Relaxed structures from a DFT study of Re on Zr's site in ZrO2 (P21/c)

They can include metastable forms and reference structures, such as a clean host or a free molecule. Learned potentials proposed many of the starting structures, and made any amorphous part.

A periodic cell (O96ReZr47, charge -1, atomic moments summing to 1.9 μB), relaxed in r2SCAN:
144
Lattice="-4.2916 10.4506 -5.2504 -4.2916 -10.4506 -5.2504 -6.8758 0 10.5295" pbc="T T T"
Re -7.635 0.15 -8.771
O -8.736 -1.369 -7.742
O -6.924 -4.346 -7.061
O -6.925 0.872 -7.025
Zr -10.331 -0.208 -6.776
Zr -8.127 2.407 -6.364
Zr -8.104 -2.838 -6.342
O -6.376 -1.731 -6.056
O -6.378 3.488 -6.074
O -4.667 -9.042 -5.511
O -4.536 -3.944 -5.365
O -4.535 1.273 -5.369
O -4.532 6.52 -5.369
O -9.69 1.279 -5.348
O -9.201 -1.262 -5.125
O -7.353 -3.479 -4.416
O -7.364 1.75 -4.434
O -7.345 6.982 -4.426
Zr -5.591 -7.652 -4.158
Zr -5.633 2.838 -4.152
Zr -5.594 8.108 -4.153
Zr -10.777 -2.393 -4.141
Zr -5.624 -2.386 -4.142
Zr -8.53 -5.011 -3.715
Zr -3.391 -4.999 -3.728
Zr -8.545 0.228 -3.717
Zr -3.389 0.229 -3.725
Zr -8.536 5.463 -3.724
Zr -3.388 5.46 -3.73
O -6.805 -6.095 -3.436
O -11.952 -0.871 -3.434
O -6.809 -0.862 -3.436
O -6.812 4.362 -3.442
O -5.035 -9.116 -2.715
O -10.115 -3.88 -2.727
O -4.961 -3.873 -2.734
O -10.118 1.353 -2.725
O -4.979 1.353 -2.743
O -4.964 6.579 -2.738
O -4.475 -6.562 -2.511
O -9.632 -1.342 -2.498
O -4.481 -1.337 -2.505
O -9.632 3.887 -2.497
O -4.488 3.892 -2.512
O -7.788 -4.354 -1.794
O -2.633 -4.345 -1.802
O -12.937 0.864 -1.81
O -7.793 0.875 -1.795
O -2.664 0.878 -1.816
O -7.79 6.098 -1.799
Zr -6.055 -5.44 -1.525
Zr -11.212 -0.217 -1.503
Zr -6.058 -0.211 -1.516
Zr -6.056 5.014 -1.521
Zr -8.973 -2.829 -1.088
Zr -3.805 -2.82 -1.088
Zr -8.978 2.402 -1.084
Zr -3.823 2.406 -1.095
Zr -8.972 7.619 -1.084
O -7.239 -6.96 -0.806
O -12.372 -1.755 -0.808
O -7.236 -1.742 -0.81
O -2.078 -1.721 -0.811
O -7.244 3.493 -0.809
O -2.128 3.532 -0.808
O -7.24 8.705 -0.807
O -10.54 -3.965 -0.1
O -5.387 -3.948 -0.106
O -10.538 1.266 -0.099
O -5.405 1.274 -0.11
O -10.551 6.493 -0.095
O -5.39 6.493 -0.107
O -10.064 -6.492 0.13
O -4.91 -6.484 0.117
O -10.042 -1.266 0.128
O -4.911 -1.26 0.124
O -10.076 3.951 0.135
O -4.922 3.965 0.124
O -8.214 -8.7 0.825
O -13.382 -3.469 0.844
O -8.218 -3.485 0.835
O -13.4 1.679 0.843
O -8.219 1.746 0.833
O -3.084 1.75 0.823
O -8.222 6.962 0.835
Zr -6.483 -7.611 1.113
Zr -11.631 -2.387 1.124
Zr -6.486 -2.391 1.113
Zr -11.705 2.794 1.119
Zr -6.49 2.838 1.11
Zr -9.407 -5.011 1.547
Zr -9.405 0.223 1.538
Zr -4.248 0.228 1.535
Zr -9.42 5.441 1.544
O -7.671 -6.098 1.831
O -12.768 -0.882 1.835
O -7.666 -0.864 1.816
O -2.522 -0.871 1.825
O -12.831 4.365 1.839
O -7.678 4.359 1.822
O -10.969 -3.883 2.54
O -5.826 -3.878 2.523
O -10.978 1.337 2.544
O -5.828 1.35 2.515
O -10.983 6.579 2.533
O -5.346 3.884 2.749
O -10.505 -6.577 2.762
O -10.462 -1.346 2.773
O -5.346 -1.345 2.752
O -10.507 3.881 2.768
O -10.491 9.114 2.759
O -8.648 -4.362 3.47
O -8.65 0.876 3.462
O -3.512 0.863 3.463
O -8.661 6.101 3.468
Zr -6.917 -0.216 3.738
Zr -6.923 5.014 3.74
Zr -6.919 -5.457 3.757
Zr -12.071 -5.447 3.758
Zr -12.035 -0.235 3.755
Zr -12.069 5.017 3.754
Zr -9.853 -8.095 4.189
Zr -9.826 -2.838 4.175
Zr -9.836 2.402 4.169
Zr -4.679 2.396 4.157
Zr -9.836 7.649 4.18
O -8.1 3.487 4.446
O -8.115 -6.972 4.468
O -8.096 -1.741 4.452
O -6.251 1.27 5.136
O -10.921 -6.468 5.394
O -10.919 -1.266 5.391
O -5.773 -1.268 5.379
O -10.932 3.97 5.392
O -10.91 9.276 5.404
O -9.08 -3.476 6.097
O -9.085 1.753 6.091
Zr -7.35 -2.379 6.381
Zr -7.344 2.835 6.369
Zr -5.099 0.22 6.778
O -8.534 -0.858 7.078
O -8.531 4.359 7.077
O -6.67 1.332 7.74
Zr -7.769 -0.176 9.017

A periodic cell (O96ReZr47, atomic moments summing to 2.9 μB), relaxed in r2SCAN:
144
Lattice="-4.2916 10.4506 -5.2504 -4.2916 -10.4506 -5.2504 -6.8758 0 10.5295" pbc="T T T"
Re -7.603 0.124 -8.775
O -9.215 1.3 -8.03
O -8.711 -1.328 -7.756
O -6.924 -4.336 -7.059
O -6.895 0.881 -7.051
Zr -10.355 -0.213 -6.767
Zr -8.118 2.416 -6.352
Zr -8.098 -2.835 -6.331
O -6.371 -1.723 -6.058
O -6.382 3.487 -6.067
O -4.673 -9.04 -5.516
O -4.537 -3.944 -5.363
O -9.685 1.281 -5.376
O -4.536 1.271 -5.364
O -4.53 6.527 -5.365
O -9.207 -1.262 -5.134
O -7.353 -3.478 -4.422
O -7.361 1.742 -4.441
O -7.348 6.98 -4.423
Zr -5.607 -7.642 -4.169
Zr -5.609 8.093 -4.155
Zr -10.779 -2.397 -4.138
Zr -5.621 -2.388 -4.138
Zr -5.634 2.842 -4.144
Zr -8.536 -5.013 -3.715
Zr -3.397 -5.004 -3.725
Zr -8.543 0.222 -3.72
Zr -3.39 0.23 -3.718
Zr -8.544 5.458 -3.716
Zr -3.393 5.463 -3.722
O -6.81 -6.095 -3.435
O -11.957 -0.876 -3.43
O -6.81 -0.866 -3.435
O -6.815 4.362 -3.436
O -10.118 -3.88 -2.724
O -4.963 -3.877 -2.731
O -10.118 1.346 -2.732
O -4.982 1.357 -2.738
O -4.966 6.601 -2.727
O -4.488 -6.58 -2.505
O -9.634 -1.344 -2.499
O -4.483 -1.34 -2.501
O -9.64 3.883 -2.49
O -4.492 3.899 -2.509
O -7.79 -4.353 -1.795
O -2.637 -4.351 -1.8
O -12.944 0.866 -1.8
O -7.797 0.873 -1.797
O -2.666 0.878 -1.813
O -7.794 6.102 -1.797
Zr -6.06 -5.442 -1.521
Zr -11.216 -0.217 -1.507
Zr -6.061 -0.212 -1.514
Zr -6.064 5.016 -1.514
Zr -8.97 -2.828 -1.088
Zr -3.809 -2.824 -1.087
Zr -8.982 2.396 -1.083
Zr -3.831 2.408 -1.094
Zr -8.982 7.617 -1.083
O -7.243 -6.959 -0.801
O -12.378 -1.752 -0.798
O -7.238 -1.742 -0.805
O -2.068 -1.732 -0.807
O -7.251 3.492 -0.805
O -2.132 3.534 -0.806
O -7.24 8.71 -0.808
O -10.548 -3.957 -0.095
O -5.389 -3.951 -0.103
O -10.556 1.264 -0.093
O -5.407 1.272 -0.106
O -10.554 6.486 -0.091
O -5.388 6.496 -0.103
O -10.068 -6.491 0.129
O -4.91 -6.491 0.121
O -10.056 -1.27 0.134
O -4.91 -1.263 0.127
O -10.093 3.939 0.146
O -4.929 3.963 0.126
O -8.214 -8.71 0.822
O -13.377 -3.465 0.848
O -8.222 -3.488 0.838
O -8.224 1.741 0.833
O -3.082 1.746 0.824
O -8.224 6.961 0.834
O -13.45 1.649 0.877
Zr -6.488 -7.616 1.114
Zr -11.623 -2.414 1.115
Zr -6.487 -2.395 1.118
Zr -11.698 2.795 1.136
Zr -6.495 2.835 1.113
Zr -9.404 -5.017 1.548
Zr -9.403 0.22 1.54
Zr -4.253 0.226 1.533
Zr -9.42 5.439 1.543
O -7.679 -6.111 1.843
O -12.792 -0.885 1.837
O -7.671 -0.868 1.822
O -2.514 -0.873 1.835
O -12.843 4.341 1.847
O -7.682 4.356 1.826
O -10.972 -3.888 2.535
O -5.835 -3.884 2.531
O -10.988 1.329 2.541
O -5.824 1.346 2.519
O -10.986 6.572 2.537
O -10.51 -6.582 2.764
O -10.49 -1.351 2.768
O -5.344 -1.344 2.756
O -10.515 3.873 2.764
O -5.35 3.884 2.751
O -10.497 9.111 2.773
O -8.655 -4.372 3.475
O -8.658 0.871 3.465
O -3.491 0.88 3.453
O -8.664 6.102 3.467
Zr -6.92 -0.219 3.744
Zr -6.926 5.014 3.74
Zr -6.931 -5.468 3.767
Zr -12.074 -5.443 3.758
Zr -12.013 -0.234 3.782
Zr -12.072 5.017 3.757
Zr -9.873 -8.096 4.179
Zr -9.825 -2.844 4.177
Zr -9.835 2.402 4.172
Zr -4.684 2.4 4.16
Zr -9.831 7.643 4.177
O -8.104 3.487 4.448
O -8.131 -6.988 4.495
O -8.1 -1.746 4.455
O -6.252 1.27 5.138
O -10.929 -6.47 5.392
O -10.915 -1.266 5.396
O -5.779 -1.273 5.386
O -10.935 3.975 5.395
O -10.908 9.3 5.437
O -9.083 -3.487 6.099
O -9.089 1.755 6.093
Zr -7.356 -2.383 6.387
Zr -7.35 2.836 6.369
Zr -5.104 0.217 6.782
O -8.538 -0.859 7.083
O -8.537 4.364 7.079
O -6.674 1.332 7.741
Zr -7.777 -0.175 9.017

A periodic cell (O96ReZr47, charge +2, atomic moments summing to 1 μB), relaxed in r2SCAN:
144
Lattice="-4.2916 10.4506 -5.2504 -4.2916 -10.4506 -5.2504 -6.8758 0 10.5295" pbc="T T T"
Re -7.671 0.26 -8.955
O -9.156 1.28 -8.066
O -8.72 -1.268 -7.778
O -6.984 0.831 -7.165
O -6.931 -4.349 -7.046
Zr -10.369 -0.236 -6.752
Zr -8.106 -2.818 -6.333
Zr -8.12 2.433 -6.324
O -6.377 -1.721 -6.072
O -6.372 3.464 -6.069
O -4.537 -3.962 -5.36
O -9.683 1.278 -5.388
O -4.551 1.26 -5.364
O -4.476 -9.234 -5.28
O -4.524 6.527 -5.35
O -9.208 -1.268 -5.129
O -7.336 1.711 -4.464
O -7.356 -3.476 -4.43
O -7.345 6.977 -4.409
Zr -5.659 -7.595 -4.155
Zr -10.782 -2.393 -4.124
Zr -5.623 -2.399 -4.131
Zr -5.627 2.836 -4.13
Zr -5.62 8.076 -4.118
Zr -8.554 -4.997 -3.713
Zr -3.394 -5.014 -3.72
Zr -8.538 0.213 -3.716
Zr -3.389 0.215 -3.714
Zr -3.399 5.445 -3.711
Zr -8.545 5.451 -3.701
O -6.815 -6.083 -3.437
O -11.976 -0.869 -3.413
O -6.802 -0.874 -3.43
O -6.813 4.353 -3.431
O -10.124 -3.878 -2.713
O -4.956 -3.886 -2.724
O -10.114 1.341 -2.733
O -4.956 1.348 -2.726
O -4.96 6.608 -2.712
O -4.514 -6.6 -2.5
O -9.635 -1.341 -2.496
O -4.471 -1.348 -2.492
O -9.644 3.881 -2.485
O -4.483 3.893 -2.496
O -2.635 -4.364 -1.797
O -7.793 -4.346 -1.793
O -12.953 0.882 -1.763
O -7.783 0.878 -1.803
O -2.627 0.874 -1.795
O -7.794 6.101 -1.788
Zr -6.071 -5.434 -1.504
Zr -11.208 -0.211 -1.509
Zr -6.056 -0.222 -1.506
Zr -6.063 5.011 -1.5
Zr -8.971 -2.822 -1.081
Zr -3.807 -2.83 -1.078
Zr -8.969 2.39 -1.089
Zr -3.832 2.396 -1.09
Zr -8.989 7.617 -1.078
O -7.25 -6.956 -0.791
O -2.021 -1.756 -0.793
O -12.39 -1.739 -0.783
O -7.241 -1.736 -0.794
O -7.246 3.487 -0.797
O -2.072 3.467 -0.814
O -7.249 8.714 -0.795
O -5.382 -3.954 -0.096
O -10.568 -3.938 -0.081
O -10.57 1.275 -0.087
O -5.395 1.269 -0.095
O -10.557 6.488 -0.089
O -5.396 6.498 -0.094
O -10.076 -6.484 0.136
O -4.905 -6.496 0.129
O -10.075 -1.262 0.14
O -4.903 -1.27 0.134
O -10.078 3.955 0.149
O -4.912 3.956 0.131
O -8.227 -8.715 0.842
O -8.221 -3.489 0.838
O -8.233 1.741 0.839
O -3.06 1.731 0.824
O -8.226 6.975 0.841
O -13.371 -3.487 0.852
O -13.467 1.638 0.908
Zr -6.496 -7.62 1.12
Zr -11.644 -2.43 1.097
Zr -6.49 -2.392 1.124
Zr -6.492 2.831 1.123
Zr -11.593 2.849 1.152
Zr -9.402 -5.004 1.547
Zr -9.406 0.219 1.542
Zr -4.261 0.219 1.547
Zr -9.398 5.455 1.547
O -13.026 -0.853 1.792
O -7.693 -0.881 1.84
O -2.523 -0.878 1.841
O -7.674 4.356 1.833
O -7.688 -6.115 1.852
O -12.851 4.3 1.86
O -10.98 -3.884 2.537
O -5.839 -3.885 2.537
O -11.02 1.337 2.535
O -5.832 1.342 2.538
O -10.986 6.559 2.541
O -10.613 -1.338 2.741
O -10.505 -6.571 2.761
O -5.356 -1.341 2.768
O -10.498 3.876 2.764
O -5.346 3.883 2.759
O -10.51 9.104 2.801
O -3.476 0.898 3.449
O -8.667 -4.368 3.481
O -8.687 0.857 3.472
O -8.654 6.104 3.47
Zr -6.918 5.006 3.747
Zr -6.933 -5.453 3.757
Zr -12.078 -5.436 3.754
Zr -12.059 -0.212 3.788
Zr -6.934 -0.219 3.757
Zr -12.067 5.018 3.767
Zr -9.856 -8.037 4.141
Zr -9.845 -2.837 4.178
Zr -9.836 2.396 4.184
Zr -4.69 2.397 4.174
Zr -9.819 7.612 4.177
O -8.128 -6.998 4.51
O -8.124 -1.745 4.463
O -8.111 3.483 4.456
O -6.27 1.268 5.17
O -10.927 -6.511 5.399
O -10.926 -1.269 5.397
O -5.794 -1.27 5.402
O -10.942 3.967 5.399
O -10.827 9.283 5.503
O -9.089 -3.501 6.097
O -9.101 1.747 6.1
Zr -7.359 -2.403 6.385
Zr -7.363 2.836 6.372
Zr -5.12 0.218 6.806
O -8.535 -0.875 7.099
O -8.54 4.362 7.088
O -6.708 1.352 7.811
Zr -7.788 -0.213 9.005

A periodic cell (O48ReZr23, charge +3), relaxed in HSE06:
72
Lattice="6.0144 -5.2253 -5.2696 6.0144 5.2253 -5.2696 3.4302 0 10.5104" pbc="T T T"
O 8.596 0.914 -7.13
Zr 10.233 -0.287 -6.777
Zr 7.408 2.351 -6.403
O 9.044 -1.768 -5.997
O 10.923 1.296 -5.45
O 6.235 -1.257 -5.167
O 11.39 -1.272 -5.15
O 6.324 4.169 -4.933
O 8.129 1.725 -4.473
O 8 -3.665 -4.358
Zr 9.854 2.771 -4.226
Zr 9.916 -2.372 -4.13
Zr 12.101 0.227 -3.773
Zr 6.93 0.211 -3.738
O 8.626 -0.95 -3.436
O 5.485 -3.997 -2.917
O 10.525 1.322 -2.804
O 5.367 1.352 -2.742
O 5.774 -1.385 -2.53
O 11.001 -1.354 -2.535
O 5.871 3.952 -2.514
O 7.575 -4.426 -1.936
O 7.693 0.869 -1.855
O 12.848 0.928 -1.889
O 2.517 0.917 -1.804
Zr 9.415 -0.22 -1.558
Zr 14.518 -0.187 -1.585
Zr 4.235 -0.201 -1.528
Zr 6.501 -2.777 -1.102
Zr 6.53 2.383 -1.109
O 3.051 -1.703 -0.769
O 8.222 -1.749 -0.832
O 8.222 3.506 -0.826
O 10.087 1.275 -0.161
O 4.908 1.272 -0.104
O 5.402 -1.281 0.107
O 10.54 -1.269 0.092
O 7.276 -3.53 0.724
O 12.429 1.697 0.737
O 7.252 1.723 0.775
Zr 8.963 -2.379 1.078
Zr 8.973 2.821 1.095
Zr 6.055 0.227 1.514
Zr 11.224 0.214 1.482
Re 0.909 0.256 1.526
O 7.753 -0.902 1.824
O 2.375 -0.8 1.781
O 7.786 4.336 1.821
O 12.911 -0.944 1.878
O 9.629 -3.861 2.5
O 4.446 1.336 2.515
O 9.676 1.326 2.47
O 4.796 -1.336 2.708
O 10.104 -1.334 2.723
O 10.09 3.884 2.808
O 6.81 0.905 3.404
Zr 8.532 -0.186 3.7
Zr 3.394 -0.198 3.785
Zr 5.606 -2.827 4.135
Zr 10.745 -2.79 4.078
Zr 5.656 2.401 4.171
O 7.329 -1.699 4.446
O 7.431 3.509 4.496
O 4.071 1.266 5.135
O 9.245 1.327 5.117
O 9.287 -3.972 5.167
O 4.52 -1.267 5.394
O 6.392 1.729 6.067
Zr 8.064 -2.345 6.299
Zr 8.087 2.81 6.387
Zr 5.19 0.22 6.807
O 6.891 -0.884 7.096

A periodic cell (O48ReZr23, charge +2, net moment 1 μB), relaxed in HSE06:
72
Lattice="6.0144 -5.2253 -5.2696 6.0144 5.2253 -5.2696 3.4302 0 10.5104" pbc="T T T"
O 8.582 0.915 -7.122
Zr 10.242 -0.256 -6.79
Zr 7.332 -2.811 -6.406
Zr 7.385 2.382 -6.375
O 9.052 -1.758 -6.015
O 10.93 1.29 -5.432
O 6.239 -1.275 -5.15
O 11.39 -1.272 -5.149
O 6.353 4.067 -5.014
O 8.142 1.689 -4.484
O 8.014 -3.624 -4.405
Zr 9.823 2.799 -4.207
Zr 9.888 -2.382 -4.138
Zr 12.101 0.223 -3.76
Zr 6.929 0.213 -3.736
O 8.623 -0.951 -3.428
O 5.462 -3.958 -2.851
O 10.527 1.329 -2.792
O 5.371 1.365 -2.745
O 5.785 -1.365 -2.517
O 10.99 -1.353 -2.53
O 5.863 3.956 -2.527
O 7.618 -4.386 -1.967
O 7.696 0.882 -1.852
O 12.861 0.91 -1.871
O 2.526 0.909 -1.812
Zr 14.553 -0.212 -1.556
Zr 4.24 -0.203 -1.526
Zr 9.41 -0.224 -1.55
Zr 6.488 -2.793 -1.102
Zr 6.521 2.395 -1.113
O 3.069 -1.719 -0.788
O 8.214 -1.742 -0.821
O 8.216 3.521 -0.819
O 10.086 1.271 -0.152
O 4.915 1.275 -0.114
O 5.396 -1.278 0.116
O 10.538 -1.272 0.1
O 7.282 -3.541 0.726
O 7.256 1.723 0.773
O 12.42 1.707 0.754
Zr 8.967 -2.386 1.082
Zr 8.978 2.83 1.093
Zr 6.063 0.227 1.514
Zr 11.22 0.219 1.501
Re 0.923 0.265 1.541
O 2.409 -0.861 1.775
O 7.758 -0.907 1.827
O 7.786 4.327 1.833
O 12.916 -0.923 1.858
O 9.637 -3.867 2.512
O 4.467 1.336 2.508
O 9.663 1.336 2.484
O 4.83 -1.339 2.718
O 10.105 -1.336 2.735
O 10.103 3.884 2.775
O 6.814 0.891 3.411
Zr 8.538 -0.201 3.712
Zr 3.397 -0.208 3.753
Zr 5.621 -2.837 4.142
Zr 5.656 2.395 4.171
O 7.347 -1.722 4.45
O 7.416 3.5 4.48
O 4.066 1.262 5.129
O 9.237 1.301 5.125
O 9.283 -4.007 5.207
O 4.527 -1.265 5.382
O 6.4 1.736 6.061
Zr 8.078 -2.367 6.327
Zr 8.126 2.85 6.376
Zr 5.204 0.229 6.794
O 6.906 -0.882 7.088

A periodic cell (O48ReZr23, charge +1, net moment 2 μB), relaxed in HSE06:
72
Lattice="6.0144 -5.2253 -5.2696 6.0144 5.2253 -5.2696 3.4302 0 10.5104" pbc="T T T"
O 8.555 0.895 -7.101
Zr 10.247 -0.226 -6.794
Zr 7.351 -2.844 -6.356
Zr 7.363 2.394 -6.374
O 9.059 -1.752 -6.052
O 10.924 1.288 -5.414
O 11.386 -1.27 -5.168
O 6.237 -1.276 -5.14
O 6.304 4.022 -5.094
O 8.114 1.724 -4.472
O 8.077 -3.569 -4.44
Zr 9.822 -2.408 -4.158
Zr 9.809 2.832 -4.191
Zr 12.077 0.215 -3.757
Zr 6.921 0.223 -3.738
O 8.63 -0.899 -3.443
O 5.394 -3.917 -2.796
O 10.516 1.343 -2.783
O 5.36 1.382 -2.749
O 5.881 3.96 -2.557
O 10.969 -1.352 -2.529
O 5.795 -1.342 -2.512
O 7.642 -4.342 -1.968
O 12.849 0.895 -1.859
O 2.529 0.894 -1.834
O 7.684 0.888 -1.845
Zr 14.556 -0.222 -1.556
Zr 4.24 -0.204 -1.528
Zr 9.402 -0.222 -1.549
Zr 6.48 -2.805 -1.108
Zr 6.507 2.4 -1.108
O 3.068 -1.73 -0.808
O 8.208 -1.737 -0.82
O 8.209 3.526 -0.823
O 4.926 1.273 -0.124
O 10.078 1.27 -0.148
O 5.387 -1.271 0.118
O 10.534 -1.273 0.106
O 7.27 -3.538 0.737
O 7.259 1.726 0.775
O 12.404 1.72 0.774
Zr 8.966 -2.392 1.088
Zr 8.977 2.836 1.086
Zr 6.064 0.228 1.513
Zr 11.212 0.215 1.511
Re 0.882 0.229 1.568
O 7.762 -0.905 1.822
O 12.93 -0.903 1.837
O 2.496 -0.84 1.773
O 7.776 4.327 1.826
O 9.633 -3.878 2.523
O 4.482 1.337 2.505
O 9.652 1.339 2.487
O 4.869 -1.336 2.729
O 10.106 -1.346 2.743
O 10.104 3.882 2.746
O 6.816 0.882 3.415
Zr 3.389 -0.204 3.726
Zr 8.542 -0.218 3.716
Zr 5.623 -2.838 4.147
Zr 5.639 2.392 4.155
O 7.357 -1.744 4.444
O 7.384 3.493 4.456
O 4.053 1.265 5.128
O 9.222 1.286 5.121
O 9.266 -4.025 5.236
O 4.526 -1.264 5.371
O 6.389 1.738 6.051
Zr 8.091 -2.378 6.347
Zr 8.118 2.851 6.348
Zr 5.201 0.228 6.784
O 6.913 -0.876 7.076

A periodic cell (O48ReZr23, net moment 3 μB), relaxed in HSE06:
72
Lattice="6.0144 -5.2253 -5.2696 6.0144 5.2253 -5.2696 3.4302 0 10.5104" pbc="T T T"
O 8.541 0.888 -7.081
Zr 10.237 -0.237 -6.788
Zr 7.312 -2.87 -6.369
Zr 7.357 2.418 -6.366
O 9.044 -1.757 -6.037
O 10.933 1.265 -5.419
O 11.37 -1.289 -5.154
O 6.241 -1.228 -5.146
O 6.266 4.085 -5.097
O 8.107 1.741 -4.46
O 8.023 -3.595 -4.431
Zr 9.771 -2.436 -4.165
Zr 9.844 2.811 -4.183
Zr 12.071 0.199 -3.762
Zr 6.916 0.232 -3.74
O 8.623 -0.9 -3.44
O 5.389 -3.936 -2.804
O 10.496 1.327 -2.782
O 5.36 1.368 -2.752
O 5.814 -1.357 -2.518
O 10.955 -1.362 -2.529
O 5.881 3.9 -2.506
O 12.81 0.881 -1.873
O 7.713 -4.344 -1.839
O 2.532 0.882 -1.838
O 7.68 0.874 -1.831
Zr 4.241 -0.225 -1.542
Zr 9.404 -0.225 -1.546
Zr 14.565 -0.17 -1.547
Zr 6.486 -2.821 -1.119
Zr 6.502 2.379 -1.088
O 3.075 -1.74 -0.806
O 8.216 -1.742 -0.821
O 8.218 3.504 -0.81
O 4.923 1.253 -0.122
O 10.076 1.267 -0.14
O 5.403 -1.284 0.109
O 10.541 -1.268 0.108
O 7.25 -3.513 0.769
O 7.259 1.721 0.789
O 12.401 1.716 0.783
Zr 8.97 -2.397 1.081
Zr 8.973 2.841 1.099
Zr 6.065 0.217 1.515
Zr 11.21 0.219 1.519
Re 0.979 0.116 1.744
O 2.653 -0.899 1.822
O 7.778 -0.895 1.818
O 12.927 -0.906 1.85
O 7.773 4.334 1.816
O 9.668 -3.896 2.438
O 4.489 1.32 2.499
O 9.655 1.344 2.49
O 4.958 -1.357 2.744
O 10.094 -1.352 2.74
O 10.106 3.885 2.748
O 6.829 0.906 3.403
Zr 8.538 -0.214 3.722
Zr 3.448 -0.237 3.754
Zr 5.653 2.402 4.147
Zr 5.642 -2.846 4.155
O 7.307 -1.678 4.457
O 7.374 3.521 4.456
O 9.07 -3.799 4.95
O 4.09 1.267 5.112
O 9.219 1.315 5.119
O 4.528 -1.272 5.382
O 6.416 1.74 6.04
Zr 8.138 -2.42 6.319
Zr 8.132 2.874 6.336
Zr 5.237 0.225 6.769
O 6.931 -0.892 7.077

A periodic cell (O48ReZr23, charge -1, net moment 2 μB), relaxed in HSE06:
72
Lattice="6.0144 -5.2253 -5.2696 6.0144 5.2253 -5.2696 3.4302 0 10.5104" pbc="T T T"
O 8.503 0.866 -7.073
Zr 10.255 -0.223 -6.804
Zr 7.325 -2.876 -6.362
Zr 7.338 2.418 -6.368
O 9.046 -1.754 -6.064
O 10.923 1.256 -5.393
O 11.371 -1.285 -5.156
O 6.237 -1.237 -5.147
O 6.246 4.048 -5.144
O 8.06 -3.559 -4.465
O 8.08 1.75 -4.458
Zr 9.745 -2.44 -4.187
Zr 9.825 2.835 -4.174
Zr 12.048 0.203 -3.758
Zr 6.907 0.229 -3.748
O 8.626 -0.878 -3.451
O 5.345 1.349 -2.769
O 10.483 1.336 -2.768
O 5.266 -3.907 -2.737
O 5.816 -1.356 -2.526
O 10.948 -1.353 -2.522
O 5.833 3.853 -2.496
O 2.526 0.868 -1.854
O 12.803 0.88 -1.868
O 7.671 -4.354 -1.807
O 7.664 0.866 -1.83
Zr 4.238 -0.233 -1.551
Zr 14.561 -0.18 -1.553
Zr 9.392 -0.226 -1.545
Zr 6.463 -2.836 -1.126
Zr 6.478 2.379 -1.105
O 3.071 -1.753 -0.822
O 8.209 -1.751 -0.832
O 8.205 3.492 -0.816
O 4.92 1.25 -0.137
O 10.06 1.265 -0.139
O 5.399 -1.281 0.1
O 10.527 -1.27 0.109
O 7.235 -3.504 0.783
O 7.243 1.724 0.794
O 12.383 1.72 0.786
Zr 8.956 -2.401 1.077
Zr 8.958 2.841 1.089
Zr 6.049 0.216 1.508
Zr 11.193 0.219 1.524
Re 0.942 0.13 1.742
O 2.682 -0.904 1.818
O 7.77 -0.889 1.809
O 12.908 -0.895 1.828
O 7.762 4.337 1.809
O 9.661 -3.903 2.431
O 4.485 1.327 2.494
O 9.63 1.346 2.488
O 4.977 -1.353 2.748
O 10.08 -1.359 2.738
O 10.1 3.881 2.727
O 6.819 0.901 3.403
Zr 3.414 -0.239 3.719
Zr 8.53 -0.225 3.721
Zr 5.635 2.4 4.141
Zr 5.629 -2.848 4.157
O 7.349 3.522 4.447
O 7.302 -1.687 4.453
O 9.064 -3.807 4.951
O 4.074 1.265 5.103
O 9.199 1.303 5.112
O 4.511 -1.271 5.366
O 6.404 1.741 6.034
Zr 8.142 -2.439 6.331
Zr 8.131 2.889 6.335
Zr 5.229 0.221 6.754
O 6.926 -0.898 7.065

A periodic cell (O48ReZr23, charge -1), relaxed in HSE06:
72
Lattice="6.0144 -5.2253 -5.2696 6.0144 5.2253 -5.2696 3.4302 0 10.5104" pbc="T T T"
O 8.505 0.853 -7.075
Zr 10.266 -0.216 -6.809
Zr 7.333 2.404 -6.373
Zr 7.366 -2.88 -6.328
O 9.063 -1.75 -6.082
O 10.921 1.267 -5.374
O 11.389 -1.27 -5.161
O 6.281 3.933 -5.197
O 6.24 -1.281 -5.14
O 8.102 -3.495 -4.471
O 8.087 1.734 -4.465
Zr 9.769 -2.422 -4.187
Zr 9.787 2.861 -4.172
Re 6.841 -5.004 -3.686
Zr 6.91 0.22 -3.749
Zr 12.05 0.214 -3.746
O 8.644 -0.859 -3.45
O 5.351 1.351 -2.77
O 10.499 1.354 -2.76
O 5.242 -3.893 -2.703
O 5.82 -1.348 -2.518
O 10.958 -1.341 -2.512
O 5.825 3.874 -2.527
O 7.636 -4.328 -1.914
O 2.536 0.865 -1.853
O 12.84 0.899 -1.859
O 7.669 0.884 -1.839
Zr 14.568 -0.224 -1.551
Zr 4.247 -0.227 -1.545
Zr 9.386 -0.221 -1.542
Zr 6.468 -2.845 -1.122
Zr 6.473 2.399 -1.121
O 3.077 -1.762 -0.834
O 8.202 -1.735 -0.816
O 8.195 3.514 -0.819
O 4.926 1.262 -0.141
O 10.061 1.269 -0.141
O 5.383 -1.27 0.112
O 10.523 -1.273 0.116
O 7.26 -3.533 0.759
O 7.25 1.724 0.78
O 12.379 1.726 0.788
Zr 8.963 -2.4 1.087
Zr 8.967 2.843 1.076
Zr 6.053 0.227 1.507
Zr 11.203 0.211 1.528
O 2.573 -0.865 1.785
O 7.755 -0.906 1.818
O 12.9 -0.899 1.827
O 7.761 4.324 1.826
O 9.646 -3.898 2.498
O 4.49 1.344 2.495
O 9.627 1.343 2.486
O 10.084 -1.363 2.747
O 4.915 -1.333 2.738
O 10.107 3.877 2.705
O 6.818 0.887 3.411
Zr 3.356 -0.207 3.68
Zr 8.537 -0.238 3.726
Zr 5.618 -2.837 4.155
Zr 5.631 2.391 4.155
O 7.342 -1.741 4.447
O 7.334 3.527 4.458
O 4.05 1.268 5.116
O 9.201 1.261 5.115
O 9.181 -3.982 5.166
O 4.518 -1.266 5.358
O 6.398 1.737 6.039
Zr 8.149 2.9 6.341
Zr 8.137 -2.436 6.36
Zr 5.223 0.222 6.757
O 6.929 -0.893 7.058
